Relaxed structures: Sc5Al3N8

One point defect at a time was put into Sc5Al3N8: N vacancy (site 2 of 5); N vacancy (site 4 of 5); Al-on-Sc antisite (site 3 of 3). The perfect cell has 48 atoms. Its lattice was held, and the atoms relaxed.

A neutral N vacancy (site 2 of 5) in Sc5Al3N8 (P-6m2), 48-atom cell, spin-polarized, relaxed in r2SCAN (VASP):
{"group": "P31m", "cell": {"a": 6.231, "c": 17.408}, "sites": [["Al", "1a", 0, 0, 0.2429], ["Al", "2b", "1/3", "2/3", 0.2338], ["Al", "3c", 0, 0.6636, 0.8575], ["Al", "3c", 0, 0.6667, 0.6113], ["N", "1a", 0, 0, 0.3556], ["N", "1a", 0, 0, 0.6107], ["N", "1a", 0, 0, 0.8563], ["N", "2b", "1/3", "2/3", 0.1165], ["N", "2b", "1/3", "2/3", 0.3514], ["N", "2b", "1/3", "2/3", 0.6108], ["N", "2b", "1/3", "2/3", 0.8578], ["N", "3c", 0, 0.6661, 0.4907], ["N", "3c", 0, 0.6663, 0.7337], ["N", "3c", 0, 0.6678, 0.9775], ["N", "3c", 0, 0.6763, 0.2334], ["Sc", "1a", 0, 0, 0.4884], ["Sc", "1a", 0, 0, 0.734], ["Sc", "1a", 0, 0, 0.9755], ["Sc", "2b", "1/3", "2/3", 0.489], ["Sc", "2b", "1/3", "2/3", 0.7343], ["Sc", "2b", "1/3", "2/3", 0.9817], ["Sc", "3c", 0, 0.6649, 0.358], ["Sc", "3c", 0, 0.6699, 0.112]]}

A neutral N vacancy (site 2 of 5) in Sc5Al3N8 (P-6m2), 48-atom cell, spin-polarized, relaxed in PBEsol (VASP):
{"group": "P31m", "cell": {"a": 6.202, "c": 17.339}, "sites": [["Al", "1a", 0, 0, 0.758], ["Al", "2b", "1/3", "2/3", 0.766], ["Al", "3c", 0, 0.6635, 0.1427], ["Al", "3c", 0, 0.6666, 0.3891], ["N", "1a", 0, 0, 0.1435], ["N", "1a", 0, 0, 0.3895], ["N", "1a", 0, 0, 0.6443], ["N", "2b", "1/3", "2/3", 0.1418], ["N", "2b", "1/3", "2/3", 0.3893], ["N", "2b", "1/3", "2/3", 0.6475], ["N", "2b", "1/3", "2/3", 0.8845], ["N", "3c", 0, 0.6662, 0.51], ["N", "3c", 0, 0.6663, 0.2658], ["N", "3c", 0, 0.6684, 0.021], ["N", "3c", 0, 0.6739, 0.7667], ["Sc", "1a", 0, 0, 0.0247], ["Sc", "1a", 0, 0, 0.2662], ["Sc", "1a", 0, 0, 0.5122], ["Sc", "2b", "1/3", "2/3", 0.0179], ["Sc", "2b", "1/3", "2/3", 0.2658], ["Sc", "2b", "1/3", "2/3", 0.5118], ["Sc", "3c", 0, 0.6651, 0.6418], ["Sc", "3c", 0, 0.669, 0.8881]]}

A neutral N vacancy (site 4 of 5) in Sc5Al3N8 (P-6m2), 48-atom cell, relaxed in r2SCAN (VASP):
{"group": "P-62m", "cell": {"a": 6.231, "c": 17.408}, "sites": [["Al", "2e", 0, 0, 0.3674], ["Al", "3f", 0, 0.3328, 0], ["Al", "4h", "1/3", "2/3", 0.3761], ["N", "1a", 0, 0, 0], ["N", "2c", "1/3", "2/3", 0], ["N", "2d", "1/3", "2/3", 0.5], ["N", "2e", 0, 0, 0.2558], ["N", "4h", "1/3", "2/3", 0.2599], ["N", "6i", 0, 0.3263, 0.3778], ["N", "6i", 0, 0.3338, 0.1198], ["Sc", "2e", 0, 0, 0.1224], ["Sc", "3g", 0, 0.3276, 0.5], ["Sc", "4h", "1/3", "2/3", 0.1218], ["Sc", "6i", 0, 0.3353, 0.2521]]}

A neutral N vacancy (site 4 of 5) in Sc5Al3N8 (P-6m2), 48-atom cell, relaxed in PBEsol (VASP):
{"group": "P-62m", "cell": {"a": 6.202, "c": 17.339}, "sites": [["Al", "2e", 0, 0, 0.1324], ["Al", "3g", 0, 0.3329, 0.5], ["Al", "4h", "1/3", "2/3", 0.1239], ["N", "1b", 0, 0, 0.5], ["N", "2c", "1/3", "2/3", 0], ["N", "2d", "1/3", "2/3", 0.5], ["N", "2e", 0, 0, 0.2449], ["N", "4h", "1/3", "2/3", 0.2413], ["N", "6i", 0, 0.3271, 0.1224], ["N", "6i", 0, 0.3338, 0.3794], ["Sc", "2e", 0, 0, 0.3773], ["Sc", "3f", 0, 0.3283, 0], ["Sc", "4h", "1/3", "2/3", 0.3778], ["Sc", "6i", 0, 0.3352, 0.2482]]}

A neutral Al-on-Sc antisite (site 3 of 3) in Sc5Al3N8 (P-6m2), 48-atom cell, relaxed in r2SCAN (VASP):
{"group": "P-62m", "cell": {"a": 6.231, "c": 17.408}, "sites": [["Al", "1a", 0, 0, 0], ["Al", "1b", 0, 0, 0.5], ["Al", "2c", "1/3", "2/3", 0], ["Al", "6i", 0, 0.6727, 0.3798], ["N", "2e", 0, 0, 0.1215], ["N", "2e", 0, 0, 0.3826], ["N", "3f", 0, 0.6676, 0], ["N", "3g", 0, 0.6879, 0.5], ["N", "4h", "1/3", "2/3", 0.1209], ["N", "4h", "1/3", "2/3", 0.3786], ["N", "6i", 0, 0.6678, 0.2586], ["Sc", "2d", "1/3", "2/3", 0.5], ["Sc", "2e", 0, 0, 0.2569], ["Sc", "4h", "1/3", "2/3", 0.2563], ["Sc", "6i", 0, 0.667, 0.1233]]}

A neutral Al-on-Sc antisite (site 3 of 3) in Sc5Al3N8 (P-6m2), 48-atom cell, relaxed in PBEsol (VASP):
{"group": "P-62m", "cell": {"a": 6.202, "c": 17.339}, "sites": [["Al", "1a", 0, 0, 0], ["Al", "1b", 0, 0, 0.5], ["Al", "2d", "1/3", "2/3", 0.5], ["Al", "6i", 0, 0.6715, 0.1208], ["N", "2e", 0, 0, 0.1179], ["N", "2e", 0, 0, 0.3777], ["N", "3f", 0, 0.6862, 0], ["N", "3g", 0, 0.6675, 0.5], ["N", "4h", "1/3", "2/3", 0.1219], ["N", "4h", "1/3", "2/3", 0.3784], ["N", "6i", 0, 0.6676, 0.2425], ["Sc", "2c", "1/3", "2/3", 0], ["Sc", "2e", 0, 0, 0.2436], ["Sc", "4h", "1/3", "2/3", 0.2445], ["Sc", "6i", 0, 0.667, 0.3764]]}
